Tetragonal MgNiIn from first principles

This crystal was derived from MgPtIn (I4mm) by replacing Pt by Ni.

How was it computed?
We optimised the atoms and lattice with plane-wave r2SCAN in our DFT code, keeping the symmetry. For comparison we relaxed it with PBEsol (our DFT code).

Computing times, on virtual CPUs of a shared AMD EPYC server
Method | k-points | One run
r2SCAN (our DFT code) | 12×12×12 | 52 s on 1 CPU
r2SCAN (VASP) | 12×12×12 | not given
PBEsol (our DFT code) | 12×12×12 | 35 s on 1 CPU
r2SCAN+rVV10 (VASP) | 12×12×12 | not given
rMS-RPBEl (VASP) | 12×12×12 | not given
HSE06 (our DFT code) | 10×10×10 | 54 s on 4 CPUs
RPA@r2SCAN (VASP) | n/a | not given
PBEsol+DMFT (w2dynamics) | 18×18×18 | not given
One run is the wall time to compute the 3-atom cell from scratch, at fixed geometry with those k-points, plus any analysis of its bands, orbitals and charges, which differs between methods. The RPA's time for a cell covers about twenty starts of its program, on the primitive cell and several k-meshes, which count as one run. DMFT's k-points and times are for primitive cells, which can have fewer atoms, and one run covers its bands and all the iterations of its loop.

The properties listed below are for a state with no moment on Ni. The plasma energy is the unscreened one, from the bands' slopes on the Fermi surface, which was sampled on a fine grid of its own, and not on the k-mesh. It is not the plasmon's energy, which is shifted by transitions between bands. Among metals that have been measured, Drude fits to optical data mostly come within 10% of such values for simple and noble metals. They are up to about 40% lower for transition metals and their compounds, and lower still for strongly correlated ones. The mean over directions is a root mean square. The product ρλ of resistivity and mean free path follows from the Fermi surface alone, which was sampled on a fine grid of its own, and not on the k-mesh. It assumes one mean free path λ for all electrons, and gives neither ρ nor λ by itself. The smaller it is, the less resistivity a thin film's or wire's surfaces add. As a guide to real films it is rough: among metals that have been measured, fits to resistivity against thickness match it for some, and are larger for most, at times tenfold. The mean over directions is a harmonic one, and can be far from the value in any one direction: here the values in the basal plane and along c differ by a factor of up to 1.8.

Where are the atoms?
The crystal is tetragonal (I4mm). Its primitive cell in JSON:
{"lattice_angstrom": [[0.0, -3.2482, 0.0], [-3.2482, 0.0, 0.0], [1.6241, -1.6241, -4.7241]], "species": ["Mg", "In", "Ni"], "fractional": [[0.9938, 0.0062, 0.0124], [0.6955, 0.3045, 0.6091], [0.345, 0.655, 0.3099]]}

What is known of its stability?
At 0 K, PBEsol finds no imaginary vibration in a supercell of 375 atoms. The RPA's numerical error is about 5 meV per atom in a crystal with a clear gap and 15 in one without, or at times three times that, so it doesn't resolve smaller differences. Its formation energies count from magnetic elements whose own energies can be 0.1 to 0.2 eV per atom off. In RPA@r2SCAN (VASP), at the r2SCAN geometry, this crystal's formation energy from the elements is −0.145 eV/atom.

What does the calculation predict?
Formation energy (eV/atom): r2SCAN gives −0.129, PBEsol gives −0.136
Volume per atom (Å³): r2SCAN gives 16.61, PBEsol gives 16.43
Drude plasma energy (mean over directions), in eV: r2SCAN gives 5.40, PBEsol gives 5.44
Resistivity times mean free path, ρλ (mean over directions), in 10⁻¹⁶ Ω m²: r2SCAN gives 12.4, PBEsol gives 11.8

It has no band gap in r2SCAN. It has none in HSE06 either. Local-orbital PBEsol in the program CP2K has no result, as it failed a test of convergence. Dynamical mean-field theory (PBEsol+DMFT in w2dynamics; U = 8.5 eV and J = 0.93 eV on Ni d) describes the paramagnet at 600 K. Such results depend on U and J. The paramagnet is a Fermi liquid. It has a mass enhancement of 1.2 and no large unscreened d moment.